Cubic SrCaSc4O8 from first principles

This crystal was modelled from CaSc2O4 (Fd-3m) by replacing 50% of the Ca by Sr in an ordered pattern.

We optimised the atoms and lattice with plane-wave r2SCAN in our DFT code, keeping the symmetry. We then ran the hybrid HSE06 (VASP) on the result. For comparison we relaxed it with PBEsol (our DFT code).

Computing times, on virtual CPUs of a shared AMD EPYC server
Method | k-points | One run
r2SCAN (our DFT code) | 5×5×5 | 30 s on 1 CPU
PBEsol (our DFT code) | 5×5×5 | 17 s on 1 CPU
r2SCAN+D3(BJ) (our DFT code) | 5×5×5 | 19 s on 1 CPU
MS1 (VASP) | 5×5×5 | not given
r2SCAN0 (VASP) | 3×3×3 | not given
HSE06 (VASP) | 3×3×3 | not given
HSE06+BSE (VASP) | 4×4×4 | not given
One run is the wall time to compute the 14-atom cell from scratch, at fixed geometry with those k-points, plus any analysis of its bands, orbitals and charges, which differs between methods. The time of a method with +BSE in its name includes its semilocal bands and screening, but not the run whose gap it borrows.

The crystal is cubic (F-43m). Its primitive cell in POSCAR format:
SrCaSc4O8
1.0
0 4.5821 4.5821
4.5821 0 4.5821
4.5821 4.5821 0
O Sr Ca Sc
8 1 1 4
Direct
0.8953 0.8953 0.8953
0.3589 0.3589 0.3589
0.9233 0.3589 0.3589
0.3142 0.8953 0.8953
0.8953 0.8953 0.3142
0.3589 0.3589 0.9233
0.3589 0.9233 0.3589
0.8953 0.3142 0.8953
0.75 0.75 0.75
0.5 0.5 0.5
0.1246 0.1246 0.1246
0.6263 0.1246 0.1246
0.1246 0.1246 0.6263
0.1246 0.6263 0.1246

Sr has 4 O at 2.31 Å; Ca has 4 O at 2.24 Å; Sc has 6 O at 2.12 to 2.16 Å.

At 0 K, r2SCAN finds no imaginary vibration at the zone centre. Its r2SCAN energy of mixing from CaSc2O4 and SrSc2O4 in the Fd-3m structure is +3 meV/atom.

Band gap (eV): r2SCAN gives 4.18, HSE06 gives 5.43, PBEsol gives 3.62
Formation energy (eV/atom): r2SCAN gives −3.634, PBEsol gives −3.427
Volume per atom (Å³): r2SCAN gives 13.74, PBEsol gives 13.52
Mean static permittivity: r2SCAN gives 17.6, PBEsol gives 19.1
Bulk modulus (GPa): PBEsol gives 140
Harmonic-mean electron mass (m_e): r2SCAN gives 0.894, PBEsol gives 0.847

In r2SCAN the gap is indirect; the valence edge is mainly O p; the conduction edge is mainly Sc d. Excitons were added by the Bethe-Salpeter equation (HSE06+BSE, in VASP), on PBEsol bands moved rigidly to the gap of HSE06. In tests, such excitons' binding energies lay up to 35% above those of published calculations. The ions are held still. In a polar crystal their screening weakens the real binding, at times severalfold if it is well under 1 eV. The equation's k-mesh and limited bands can put its refractive index 5% off, or 10% near the absorption edge. HSE06's gap is often 1 to 3 eV too narrow in a wide-gap crystal, and about 1 eV in a thin film, which puts the excitons too low by as much, and an index up to 15% too high. In HSE06+BSE, the lowest direct exciton's binding energy is 0.75 eV, the lowest bright exciton's energy is 5.07 eV and the mean refractive index at 589 nm is 2.04. The binding energy counts from the smallest direct gap, and that exciton is dark or weak.